Relaxed structures: GaAlAs2

In GaAlAs2, one Al atom in 6 (site 1 of 3) was replaced by Mg, Sn or Pb. All runs used one cell of 24 atoms, in which the atoms and the lattice relaxed.

GaAlAs2 (P1), relaxed in PBE (VASP):
24
Lattice="2.3463 -4.0627 -6.6319 2.3416 4.0547 -6.6287 8.2003 -2.0316 6.6278" pbc="T T T"
Al 4.687 -0.007 -13.258
As 3.902 -0.006 -8.558
Ga 6.251 -0.007 -7.736
As 10.549 -2.039 -7.453
Al 2.343 -0.004 -6.627
As 6.642 -2.036 -6.345
Al 8.983 -2.036 -5.528
As 2.74 -2.033 -5.256
As 2.737 2.026 -5.255
Al 5.076 -2.034 -4.42
Al 5.074 2.025 -4.419
As 9.369 -0.007 -4.155
Ga 1.173 -2.032 -3.318
Ga 1.171 2.027 -3.316
As 5.467 -4.063 -3.05
As 5.465 -0.004 -3.048
Ga 7.813 -4.064 -2.213
Ga 7.81 -0.006 -2.212
As 1.559 -0.002 -1.928
Ga 3.907 -0.003 -1.106
As 8.205 -2.035 -0.823
As 4.298 -2.032 0.285
Al 6.639 -2.032 1.102
As 7.025 -0.003 2.476

Mg substituting for Al (site 1 of 3) in GaAlAs2 (P1), 1 in 6, relaxed in PBE (VASP):
24
Lattice="2.3508 -4.0751 -6.6229 2.3608 4.077 -6.6205 8.2801 -2.0259 6.6343" pbc="T T T"
As 3.925 0.002 -8.547
Ga 6.288 0.01 -7.728
As 10.528 -2.024 -7.462
Mg 12.934 -2.029 -6.603
Al 2.357 0.001 -6.59
As 6.664 -2.032 -6.328
Al 9.019 -2.024 -5.524
As 2.773 -1.989 -5.212
As 2.803 1.981 -5.202
Al 5.083 -2.013 -4.41
Al 5.127 2.029 -4.4
As 9.45 -4.061 -4.134
As 9.462 0.006 -4.132
Ga 1.187 -2.021 -3.32
Ga 1.194 2.022 -3.318
As 5.492 -4.058 -3.056
As 5.558 -0.008 -3.04
Ga 7.841 -4.069 -2.206
Ga 7.881 0.015 -2.192
As 1.638 -0.002 -1.95
Ga 3.962 0.008 -1.126
As 8.289 -2.034 -0.811
As 4.35 -2.031 0.288
Al 6.708 -2.028 1.114

Sn substituting for Al (site 1 of 3) in GaAlAs2 (P1), 1 in 6, relaxed in PBE (VASP):
24
Lattice="2.3722 -4.1208 -6.7203 2.3594 4.0855 -6.7032 8.2809 -2.0505 6.7065" pbc="T T T"
As 3.939 -0.026 -8.651
Ga 6.315 -0.02 -7.828
As 10.5 -2.086 -7.6
Sn 2.383 -4.109 -6.716
As 6.691 -2.07 -6.427
Al 9.031 -2.077 -5.579
As 2.795 -1.936 -5.226
As 2.795 1.91 -5.228
Al 5.157 -2.053 -4.468
Al 5.171 2.022 -4.457
As 9.454 -0.025 -4.216
Ga 11.802 -4.104 -3.358
Ga 11.793 -0.05 -3.35
As 5.499 -4.113 -3.111
As 5.547 -0.023 -3.086
Ga 7.864 -4.092 -2.274
Ga 7.892 -0.05 -2.253
As 1.678 -0.015 -2.068
Ga 4 -0.005 -1.112
As 8.277 -2.075 -0.831
Al 10.628 -2.066 -0.028
As 4.348 -2.06 0.284
Al 6.703 -2.06 1.113
As 7.079 -0.009 2.499

Pb substituting for Al (site 1 of 3) in GaAlAs2 (P1), 1 in 6, relaxed in PBE (VASP):
24
Lattice="2.3735 -4.127 -6.7256 2.3701 4.0908 -6.7046 8.3198 -2.0407 6.7161" pbc="T T T"
As 3.949 -0.048 -8.652
Ga 6.331 -0.025 -7.828
Pb 2.384 -4.046 -6.754
As 6.689 -2.08 -6.422
Al 9.038 -2.085 -5.577
As 2.805 -1.853 -5.159
As 2.827 1.916 -5.224
Al 5.153 -2.04 -4.454
Al 5.188 2.025 -4.448
As 9.498 -0.028 -4.209
Ga 11.841 -0.057 -3.336
As 5.505 -4.109 -3.113
As 5.604 -0.021 -3.083
Ga 7.869 -4.098 -2.271
Ga 7.93 -0.047 -2.247
As 1.76 -0.033 -2.141
Ga 4.042 -0.012 -1.126
As 8.071 2.037 -0.895
As 8.321 -2.076 -0.824
Al 10.677 -2.036 0.001
As 4.372 -2.065 0.288
Al 6.737 -2.06 1.119
As 7.115 -0.01 2.516
Ga 9.497 0.01 3.347
